Relaxed structures: In3Sn

In In3Sn, every In atom was replaced by Al, Ag or Au. Each began in the structure of In3Sn, and the atoms and the lattice relaxed within its symmetry.

In3Sn (I4/mmm), relaxed in PBEsol (VASP):
{"group": "I4/mmm", "cell": {"a": 4.64, "c": 9.611}, "sites": [["In", "2b", 0, 0, 0.5], ["In", "4d", 0, 0.5, 0.25], ["Sn", "2a", 0, 0, 0]]}

Al3Sn (I4/mmm), relaxed in PBEsol (VASP):
{"group": "I4/mmm", "cell": {"a": 4.301, "c": 8.239}, "sites": [["Al", "2b", 0, 0, 0.5], ["Al", "4d", 0, 0.5, 0.25], ["Sn", "2a", 0, 0, 0]]}

Al3Sn (I4/mmm), relaxed in r2SCAN (VASP) (doubtful: it relaxed to a cell whose proportions differ from the given one's by over 8%):
{"group": "I4/mmm", "cell": {"a": 4.088, "c": 9.004}, "sites": [["Al", "2b", 0, 0, 0.5], ["Al", "4d", 0, 0.5, 0.25], ["Sn", "2a", 0, 0, 0]]}

Ag3Sn (I4/mmm), relaxed in PBEsol (VASP):
{"group": "I4/mmm", "cell": {"a": 4.224, "c": 8.163}, "sites": [["Ag", "2b", 0, 0, 0.5], ["Ag", "4d", 0, 0.5, 0.25], ["Sn", "2a", 0, 0, 0]]}

SnAu3 (I4/mmm), unstable to distortion according to a learned potential, relaxed in r2SCAN (VASP):
{"group": "I4/mmm", "cell": {"a": 4.334, "c": 8.126}, "sites": [["Au", "2b", 0, 0, 0.5], ["Au", "4d", 0, 0.5, 0.25], ["Sn", "2a", 0, 0, 0]]}
